Relaxed structures: La2ZnTiO6

In La2ZnTiO6, one O atom in 24 (site 3 of 3) was replaced by S, Cl or Se. All runs used one cell of 40 atoms, in which the atoms and the lattice relaxed.

La2ZnTiO6 (P21/c), relaxed in HSE06:
{"group": "P2_1/c", "cell": {"a": 5.55, "b": 5.643, "c": 9.63, "beta": 125.14}, "sites": [["La", "4e", 0.2584, 0.0429, 0.7492], ["O", "4e", 0.1757, 0.0235, 0.2599], ["O", "4e", 0.2635, 0.6994, 0.0432], ["O", "4e", 0.348, 0.2192, 0.0466], ["Ti", "2d", 0.5, 0, 0.5], ["Zn", "2a", 0, 0, 0]]}

La2ZnTiO6 (P21/c), relaxed in PBEsol:
{"group": "P2_1/c", "cell": {"a": 5.529, "b": 5.619, "c": 9.587, "beta": 125.18}, "sites": [["La", "4e", 0.2582, 0.0434, 0.7491], ["O", "4e", 0.1743, 0.0227, 0.2586], ["O", "4e", 0.2617, 0.6999, 0.0433], ["O", "4e", 0.3474, 0.2175, 0.0465], ["Ti", "2d", 0.5, 0, 0.5], ["Zn", "2a", 0, 0, 0]]}

La2ZnTiO6 (P21/c), relaxed in r2SCAN:
{"group": "P2_1/c", "cell": {"a": 5.567, "b": 5.631, "c": 9.65, "beta": 125.18}, "sites": [["La", "4e", 0.2572, 0.0389, 0.7493], ["O", "4e", 0.1772, 0.0205, 0.2588], ["O", "4e", 0.2626, 0.7022, 0.0421], ["O", "4e", 0.3434, 0.2192, 0.0446], ["Ti", "2d", 0.5, 0, 0.5], ["Zn", "2a", 0, 0, 0]]}

La2ZnTiO6 (P21/c), relaxed in r2SCAN+rVV10:
{"group": "P2_1/c", "cell": {"a": 5.556, "b": 5.602, "c": 9.624, "beta": 125.2}, "sites": [["La", "4e", 0.2567, 0.0369, 0.7493], ["O", "4e", 0.178, 0.0189, 0.2584], ["O", "4e", 0.2627, 0.7036, 0.0416], ["O", "4e", 0.3413, 0.2194, 0.0438], ["Ti", "2d", 0.5, 0, 0.5], ["Zn", "2a", 0, 0, 0]]}

S substituting for O (site 3 of 3) in La2ZnTiO6 (P21/c), 1 in 24, relaxed in HSE06:
40
Lattice="5.6411 5.7916 -0.0293 -5.5659 5.7184 0.0058 -5.6235 -0.0529 7.936" pbc="T T T"
Zn 0.025 5.712 0.03
Ti -2.754 2.89 0.079
O 1.315 7.508 0.284
O 1.272 1.712 0.379
O -3.875 4.459 0.373
O 1.725 4.508 0.366
O -2.26 2.643 1.84
La 0.174 3.159 1.932
La 2.826 6.028 1.927
O -2.328 8.461 1.907
La 0.034 8.957 1.912
O -6.06 5.575 2.031
O -0.407 5.721 2.024
La -2.81 5.99 2.049
O -4.114 4.57 3.546
O 1.151 7.466 3.479
O 1.627 4.719 3.574
O -4.481 7.296 3.626
Ti -5.603 5.708 3.932
Ti 0.14 5.955 3.887
Zn -2.954 2.727 4.043
Zn -2.746 8.627 3.951
S -1.182 4.027 4.283
O -6.687 4.059 4.307
O -7.232 6.71 4.282
O -1.501 6.925 4.302
O 0.591 6.017 5.797
La -8.314 5.386 5.934
O -5.147 5.792 5.885
La -5.738 2.605 5.984
La -2.781 5.526 6.031
O -3.174 8.73 5.998
O -3.39 2.984 6.082
La -5.486 8.163 6.123
O -1.63 6.972 7.503
O -7.269 6.948 7.555
O -6.798 9.659 7.609
O -6.821 3.954 7.65
Zn -5.579 -0.013 7.896
Ti -8.37 8.517 7.891

S substituting for O (site 3 of 3) in La2ZnTiO6 (P21/c), 1 in 24, relaxed in PBEsol:
40
Lattice="5.6147 5.7663 -0.0303 -5.539 5.6926 0.0081 -5.5991 -0.0524 7.8906" pbc="T T T"
Zn 0.029 5.687 0.024
Ti -2.741 2.882 0.08
O 1.301 7.476 0.295
O 1.257 1.702 0.374
O -3.861 4.449 0.375
O 1.72 4.5 0.366
O -2.237 2.63 1.846
La 0.181 3.157 1.917
La 2.809 6.015 1.915
O -2.319 8.425 1.906
La 0.034 8.926 1.903
O -6.029 5.557 2.011
O -0.405 5.695 2.001
La -2.797 5.97 2.04
O -4.084 4.547 3.521
O 1.147 7.442 3.455
O 1.63 4.689 3.556
O -4.452 7.275 3.609
Ti -5.577 5.69 3.913
Ti 0.134 5.925 3.864
Zn -2.741 8.588 3.929
Zn -2.94 2.722 4.02
O -6.66 4.034 4.282
S -1.172 4.005 4.255
O -7.212 6.684 4.264
O -1.515 6.886 4.28
O 0.585 5.981 5.777
La -8.274 5.349 5.899
O -5.13 5.756 5.863
La -5.719 2.582 5.951
O -3.385 2.981 6.034
La -2.771 5.491 5.994
O -3.158 8.683 5.958
La -5.461 8.122 6.088
O -7.232 6.908 7.509
O -1.624 6.935 7.462
O -6.778 3.94 7.609
O -6.75 9.62 7.559
Zn -5.559 -0.018 7.847
Ti -8.328 8.478 7.846

S substituting for O (site 3 of 3) in La2ZnTiO6 (P21/c), 1 in 24, relaxed in r2SCAN+rVV10:
40
Lattice="5.6581 5.7488 -0.0253 -5.5683 5.6622 -0.0001 -5.6263 -0.0609 7.9151" pbc="T T T"
Zn 0.037 5.674 0.029
Ti -2.751 2.853 0.075
O 1.71 4.464 0.342
O 1.339 7.408 0.269
O 1.289 1.675 0.363
O -3.903 4.407 0.353
O -2.288 2.628 1.862
La 0.171 3.097 1.923
La 2.85 5.942 1.928
O -2.341 8.409 1.909
La 0.039 8.845 1.906
O -6.033 5.555 2.009
O -0.381 5.693 2.009
La -2.793 5.903 2.037
O -4.113 4.496 3.539
O 1.178 7.398 3.482
O 1.641 4.65 3.582
O -4.454 7.234 3.646
Ti -5.603 5.65 3.921
Ti 0.15 5.897 3.888
Zn -2.747 8.552 3.941
Zn -2.949 2.703 4.009
O -6.707 4.018 4.26
S -1.196 4.003 4.26
O -7.235 6.663 4.26
O -1.488 6.89 4.285
O 0.588 5.946 5.802
La -8.319 5.361 5.928
O -5.173 5.702 5.876
La -5.722 2.61 5.962
O -3.364 2.921 6.046
La -2.787 5.514 6.013
O -3.144 8.629 5.981
La -5.472 8.117 6.096
O -1.596 6.919 7.503
O -7.235 6.885 7.556
O -6.797 9.608 7.585
O -6.831 3.936 7.652
Zn -5.588 -0.037 7.868
Ti -8.369 8.438 7.865

Cl substituting for O (site 3 of 3) in La2ZnTiO6 (P21/c), 1 in 24, spin-polarized, relaxed in HSE06:
40
Lattice="5.6108 5.8235 -0.0234 -5.5781 5.7913 -0.0045 -5.6029 -0.0356 7.9075" pbc="T T T"
Ti -2.749 2.934 0.101
Zn -0.034 5.743 0.064
O 1.161 1.702 0.325
O 1.69 4.659 0.344
O 1.264 7.621 0.327
O -3.827 4.516 0.36
O -2.254 2.703 1.895
La 0.235 3.196 1.867
La 2.841 6.094 1.904
O -2.371 8.583 1.916
La -0.012 9.111 1.893
O -6.033 5.653 2.039
La -2.872 6.134 1.967
O -0.515 5.658 2.065
O 1.08 7.527 3.405
O 1.582 4.775 3.54
O -4.041 4.662 3.556
O -4.508 7.407 3.603
Ti 0.14 6.038 3.83
Ti -5.594 5.805 3.93
Zn -3.011 2.778 3.971
Zn -2.76 8.685 3.958
Cl -1.118 4.012 4.318
O -6.671 4.121 4.296
O -7.221 6.815 4.274
O -1.544 6.91 4.292
O 0.563 6.048 5.74
La -8.309 5.444 5.918
O -5.134 5.869 5.856
La -5.731 2.603 5.968
O -3.373 3.035 5.965
La -2.826 5.541 6.049
O -3.197 8.818 5.987
La -5.51 8.199 6.188
O -7.23 6.933 7.537
O -1.705 7.024 7.516
O -6.77 3.947 7.622
O -6.692 9.825 7.57
Ti -2.8 2.859 7.84
Zn 0.031 5.807 7.805

Cl substituting for O (site 3 of 3) in La2ZnTiO6 (P21/c), 1 in 24, spin-polarized, relaxed in PBEsol:
40
Lattice="5.5958 5.7792 -0.0229 -5.5445 5.7291 -0.007 -5.5765 -0.0459 7.8591" pbc="T T T"
Ti -2.723 2.891 0.086
Zn -0.005 5.701 0.06
O 1.226 1.729 0.317
O 1.261 7.488 0.31
O -3.864 4.485 0.357
O 1.722 4.544 0.355
O -2.242 2.701 1.91
La 0.202 3.16 1.88
La 2.827 6.05 1.901
O -2.326 8.488 1.879
La 0.027 9.021 1.875
O -5.99 5.625 1.991
O -0.495 5.6 2.024
La -2.846 6.046 1.976
O 1.088 7.47 3.381
O 1.605 4.696 3.531
O -4.001 4.606 3.552
O -4.47 7.361 3.602
Ti 0.144 5.966 3.824
Ti -5.572 5.731 3.9
Zn -2.75 8.613 3.907
Zn -2.979 2.723 3.956
O -7.217 6.761 4.244
Cl -1.125 3.989 4.303
O -6.652 4.065 4.251
O -1.553 6.847 4.264
O 0.578 5.983 5.738
La -5.703 2.583 5.914
O -3.347 3.019 5.949
La -8.254 5.37 5.885
O -5.134 5.783 5.852
O -3.144 8.698 5.945
La -2.808 5.521 5.997
La -5.437 8.117 6.111
O -7.217 6.935 7.471
O -1.637 6.942 7.474
O -6.712 9.688 7.498
O -6.725 3.944 7.569
Zn -5.536 -0.024 7.781
Ti -2.772 2.823 7.792

Cl substituting for O (site 3 of 3) in La2ZnTiO6 (P21/c), 1 in 24, spin-polarized, relaxed in r2SCAN:
40
Lattice="5.6332 5.8067 -0.0139 -5.5887 5.7632 -0.0054 -5.612 -0.0354 7.9142" pbc="T T T"
Ti -2.749 2.911 0.098
Zn -0.017 5.729 0.067
O 1.191 1.69 0.315
O -3.865 4.492 0.346
O 1.696 4.626 0.34
O 1.28 7.555 0.323
O -2.275 2.701 1.912
La 0.233 3.162 1.872
La 2.86 6.045 1.923
O -2.381 8.568 1.922
La -0.002 9.058 1.901
O -6.023 5.65 2.027
La -2.86 6.092 1.965
O -0.485 5.652 2.06
O 1.104 7.503 3.433
O -4.047 4.625 3.566
O 1.599 4.738 3.571
O -4.5 7.383 3.634
Ti 0.145 6.015 3.849
Ti -5.598 5.777 3.935
Zn -3.004 2.759 3.969
Zn -2.767 8.662 3.964
Cl -1.134 4.006 4.316
O -6.697 4.101 4.272
O -7.239 6.799 4.273
O -1.542 6.902 4.29
O 0.556 6.018 5.771
La -8.331 5.442 5.932
O -5.162 5.82 5.874
La -5.732 2.622 5.964
O -3.361 2.998 5.969
O -3.175 8.769 5.994
La -2.825 5.545 6.068
La -5.502 8.184 6.189
O -1.67 7.008 7.543
O -6.787 3.957 7.638
O -7.23 6.924 7.559
O -6.718 9.797 7.585
Ti -2.796 2.854 7.846
Zn 0.05 5.791 7.822

Cl substituting for O (site 3 of 3) in La2ZnTiO6 (P21/c), 1 in 24, spin-polarized, relaxed in r2SCAN+rVV10:
40
Lattice="5.622 5.7753 -0.0124 -5.5727 5.7274 -0.0074 -5.5959 -0.0379 7.889" pbc="T T T"
Ti -2.739 2.887 0.094
Zn -0.008 5.699 0.068
O 1.198 1.675 0.307
O -3.867 4.462 0.34
O 1.692 4.592 0.336
O 1.282 7.495 0.32
O -2.273 2.689 1.913
La 0.226 3.129 1.867
La 2.857 5.995 1.919
O -2.373 8.523 1.913
La 0.003 8.996 1.892
O -5.995 5.631 2.016
La -2.847 6.044 1.957
O -0.476 5.617 2.053
O 1.106 7.459 3.422
O -4.032 4.591 3.557
O 1.6 4.701 3.569
O -4.481 7.343 3.638
Ti 0.147 5.977 3.841
Zn -2.99 2.738 3.948
Ti -5.582 5.74 3.923
Zn -2.761 8.613 3.949
O -6.683 4.078 4.245
Cl -1.131 3.987 4.303
O -7.217 6.767 4.26
O -1.538 6.866 4.273
O 0.551 5.982 5.758
La -5.708 2.622 5.941
O -3.344 2.974 5.946
La -8.31 5.418 5.918
O -5.156 5.766 5.858
La -2.814 5.524 6.044
O -3.156 8.709 5.978
La -5.483 8.14 6.166
O -7.204 6.886 7.54
O -1.652 6.972 7.526
O -6.771 3.941 7.618
O -6.703 9.747 7.558
Ti -2.786 2.838 7.82
Zn 0.057 5.757 7.797

Se substituting for O (site 3 of 3) in La2ZnTiO6 (P21/c), 1 in 24, relaxed in PBEsol:
40
Lattice="5.633 5.8084 -0.0461 -5.5555 5.7334 0.021 -5.6369 -0.0548 7.9365" pbc="T T T"
Zn 0.027 5.739 0.026
Ti -2.734 2.904 0.108
O 1.328 7.538 0.278
O 1.278 1.702 0.383
O -3.864 4.473 0.393
O 1.738 4.548 0.352
O -2.185 2.608 1.813
La 0.22 3.192 1.883
La 2.814 6.069 1.917
O -2.338 8.491 1.914
La 0.031 9.024 1.916
O -6.077 5.598 2.024
O -0.399 5.772 1.99
La -2.796 6.012 2.083
O 1.133 7.514 3.424
O -4.15 4.612 3.528
O 1.613 4.733 3.552
O -4.497 7.336 3.634
Ti -5.592 5.74 3.933
Ti 0.149 5.991 3.87
Zn -2.751 8.654 3.944
Zn -2.987 2.563 4.221
Se -1.26 4.028 4.222
O -6.69 4.058 4.311
O -7.296 6.684 4.293
O -1.516 6.953 4.29
O 0.608 6.042 5.769
O -5.183 5.829 5.898
La -5.799 2.584 5.986
La -8.29 5.351 5.956
O -3.165 8.74 5.98
O -3.468 3.014 6.104
La -2.835 5.54 6.078
La -5.457 8.19 6.146
O -7.272 6.971 7.54
O -1.625 6.977 7.461
O -6.814 3.974 7.65
O -6.788 9.67 7.6
Zn -5.579 -0.005 7.899
Ti -8.355 8.521 7.904

Se substituting for O (site 3 of 3) in La2ZnTiO6 (P21/c), 1 in 24, relaxed in r2SCAN:
40
Lattice="5.6793 5.8238 -0.0431 -5.5932 5.7408 0.0128 -5.6709 -0.0622 7.9864" pbc="T T T"
Zn 0.026 5.746 0.033
Ti -2.754 2.901 0.099
O 1.728 4.537 0.344
O 1.356 7.526 0.26
O 1.299 1.692 0.384
O -3.909 4.463 0.372
O -2.235 2.618 1.817
La 0.211 3.165 1.901
La 2.85 6.048 1.931
O -2.361 8.517 1.922
La 0.037 9.013 1.923
O -6.099 5.616 2.032
O -0.388 5.797 2.008
La -2.813 6.009 2.08
O 1.167 7.522 3.46
O -4.185 4.597 3.557
O 1.63 4.74 3.581
O -4.508 7.331 3.665
Ti 0.16 6.01 3.894
Ti -5.627 5.735 3.952
Zn -2.758 8.67 3.967
Zn -2.994 2.586 4.214
Se -1.256 4.043 4.262
O -6.746 4.068 4.319
O -7.327 6.704 4.313
O -1.498 6.989 4.307
O 0.61 6.058 5.808
O -5.219 5.816 5.932
La -5.814 2.617 6.016
La -8.356 5.381 5.99
O -3.171 8.746 6.01
O -3.456 2.983 6.135
La -2.845 5.582 6.111
La -5.486 8.205 6.186
O -1.609 6.999 7.517
O -7.3 6.984 7.607
O -6.871 3.983 7.705
O -6.844 9.701 7.659
Zn -5.614 -0.01 7.947
Ti -8.409 8.537 7.946

Se substituting for O (site 3 of 3) in La2ZnTiO6 (P21/c), 1 in 24, relaxed in r2SCAN+rVV10:
40
Lattice="5.6878 5.7884 -0.034 -5.5734 5.6786 0.0036 -5.6526 -0.0759 7.9436" pbc="T T T"
Zn 0.04 5.689 0.038
Ti -2.742 2.872 0.094
O 1.72 4.487 0.342
O 1.387 7.437 0.262
O 1.314 1.668 0.375
O -3.912 4.409 0.356
O -2.255 2.612 1.841
La 0.211 3.103 1.902
La 2.871 5.981 1.929
O -2.345 8.443 1.913
La 0.04 8.909 1.904
O -6.053 5.574 2.013
O -0.375 5.747 2.007
La -2.796 5.929 2.055
O 1.19 7.45 3.44
O -4.154 4.501 3.532
O 1.657 4.694 3.578
O -4.459 7.245 3.662
Ti -5.614 5.664 3.927
Ti 0.175 5.959 3.879
Zn -2.739 8.594 3.948
Zn -3.006 2.648 4.089
O -6.725 4.02 4.271
Se -1.21 4.008 4.272
O -7.278 6.647 4.274
O -1.47 6.938 4.301
O 0.627 6.015 5.797
La -8.336 5.356 5.949
O -5.193 5.717 5.899
La -5.77 2.613 5.981
O -3.131 8.658 5.991
O -3.413 2.923 6.084
La -2.809 5.569 6.074
La -5.447 8.113 6.161
O -1.57 6.951 7.508
O -7.243 6.906 7.572
O -6.812 9.626 7.619
O -6.851 3.942 7.682
Zn -5.598 -0.037 7.891
Ti -8.377 8.455 7.886
